Relaxed structures: WMo3Te8

A uniaxial stress strained WMo3Te8 along [100]. Positive strain is tensile. Indices refer to the conventional cell of the ordered crystal (Imm2). On the hexagonal axes of the simpler crystal in which Mo and W aren't told apart, [100] is of the type <11-20>. The atoms and the rest of the lattice relaxed, so that the only stress is the imposed one.

WMo3Te8 (Imm2), -1% uniaxial strain along [100], relaxed in rev-vdW-DF2 (VASP):
{"group": "Imm2", "cell": {"a": 3.5, "b": 28.195, "c": 6.134}, "sites": [["Mo", "2a", 0, 0, 0.6672], ["Mo", "4d", 0, 0.25, 0.3337], ["Te", "4d", 0, 0.0647, 0.3345], ["Te", "4d", 0, 0.1854, 0.6662], ["Te", "4d", 0, 0.3146, 0.6661], ["Te", "4d", 0, 0.4352, 0.3333], ["W", "2b", 0, 0.5, 0.6653]]}

WMo3Te8 (Imm2), -0.5% uniaxial strain along [100], relaxed in rev-vdW-DF2 (VASP):
{"group": "Imm2", "cell": {"a": 3.517, "b": 28.161, "c": 6.129}, "sites": [["Mo", "2a", 0, 0, 0.3325], ["Mo", "4d", 0, 0.25, 0.6667], ["Te", "4d", 0, 0.0646, 0.6656], ["Te", "4d", 0, 0.1855, 0.3338], ["Te", "4d", 0, 0.3146, 0.3339], ["Te", "4d", 0, 0.4353, 0.6667], ["W", "2b", 0, 0.5, 0.3342]]}

WMo3Te8 (Imm2), +0.5% uniaxial strain along [100], relaxed in rev-vdW-DF2 (VASP):
{"group": "Imm2", "cell": {"a": 3.553, "b": 28.11, "c": 6.116}, "sites": [["Mo", "2a", 0, 0, 0.3326], ["Mo", "4d", 0, 0.25, 0.6667], ["Te", "4d", 0, 0.0646, 0.6666], ["Te", "4d", 0, 0.1855, 0.3328], ["Te", "4d", 0, 0.3145, 0.3329], ["Te", "4d", 0, 0.4353, 0.6677], ["W", "2b", 0, 0.5, 0.3341]]}

WMo3Te8 (Imm2), +1% uniaxial strain along [100], relaxed in rev-vdW-DF2 (VASP):
{"group": "Imm2", "cell": {"a": 3.57, "b": 28.08, "c": 6.109}, "sites": [["Mo", "2a", 0, 0, 0.3326], ["Mo", "4d", 0, 0.25, 0.6667], ["Te", "4d", 0, 0.0645, 0.667], ["Te", "4d", 0, 0.1856, 0.3324], ["Te", "4d", 0, 0.3145, 0.3324], ["Te", "4d", 0, 0.4354, 0.6681], ["W", "2b", 0, 0.5, 0.334]]}

WMo3Te8 (Imm2), +1% uniaxial strain along [100], other dimensions held, relaxed in rev-vdW-DF2 (VASP):
{"group": "Imm2", "cell": {"a": 3.57, "b": 28.132, "c": 6.123}, "sites": [["Mo", "2a", 0, 0, 0.3326], ["Mo", "4d", 0, 0.25, 0.6667], ["Te", "4d", 0, 0.0644, 0.6669], ["Te", "4d", 0, 0.1857, 0.3325], ["Te", "4d", 0, 0.3143, 0.3326], ["Te", "4d", 0, 0.4355, 0.6679], ["W", "2b", 0, 0.5, 0.334]]}
